Relaxed structures: HgCd2S2Se

Films of HgCd2S2Se with (11-20) faces were cut to different thicknesses. Each has the bulk's composition, and bare surfaces. Indices refer to the conventional cell of the ordered crystal (P3m1). The in-plane lattice was held at the bulk's, and all atoms relaxed.

The (11-20) surface of HgCd2S2Se (P3m1), 4.3 Å film, relaxed in PBE (VASP):
12
Lattice="10.4799 0 0 0 7.4005 0 0 0 15.1364" pbc="T T F"
Se 4.498 6.38 6.154
S 0.98 1.408 6.391
S 7.999 3.845 6.408
Hg 3.35 1.122 7.234
Cd 10.347 3.491 7.222
Cd 6.885 5.956 7.178
Hg 3.35 4.822 7.902
Cd 10.347 7.191 7.915
Cd 6.885 2.256 7.959
S 7.999 0.145 8.729
S 0.98 5.108 8.745
Se 4.498 2.68 8.983

The (11-20) surface of HgCd2S2Se (P3m1), 6.4 Å film, relaxed in PBE (VASP):
18
Lattice="10.4799 0 0 0 7.4005 0 0 0 17.2728" pbc="T T F"
Se 4.401 6.132 6.209
S 0.794 1.297 6.426
S 7.942 3.756 6.442
Hg 3.232 0.986 6.835
Cd 6.923 5.982 6.906
Cd 10.374 3.566 6.955
S 7.952 0.136 8.636
Cd 0.076 0.151 8.636
Se 4.469 2.557 8.636
Cd 7.166 2.632 8.636
S 0.996 5.116 8.636
Hg 3.71 5.174 8.636
Cd 10.374 3.566 10.318
Hg 3.232 0.986 10.438
Cd 6.923 5.982 10.367
S 0.794 1.297 10.847
S 7.942 3.756 10.831
Se 4.401 6.132 11.064

The (11-20) surface of HgCd2S2Se (P3m1), 8.5 Å film, relaxed in PBE (VASP):
24
Lattice="10.4799 0 0 0 7.4005 0 0 0 19.4093" pbc="T T F"
Se 4.455 6.24 6.096
S 0.834 1.289 6.417
S 7.915 3.764 6.42
Hg 3.264 1.013 6.989
Cd 10.304 3.481 7.078
Cd 6.892 5.957 7.061
Hg 3.5 4.977 8.206
Cd 0.066 0.074 8.511
Cd 7.096 2.534 8.477
S 7.958 0.096 8.744
S 0.923 5.039 8.717
Se 4.432 2.539 8.795
Se 4.432 6.239 10.615
S 0.923 1.339 10.692
S 7.958 3.796 10.665
Cd 0.066 3.775 10.898
Cd 7.096 6.234 10.932
Hg 3.5 1.277 11.203
Cd 6.892 2.257 12.348
Cd 10.304 7.181 12.331
Hg 3.264 4.714 12.421
S 7.915 0.063 12.989
S 0.834 4.989 12.992
Se 4.455 2.539 13.313
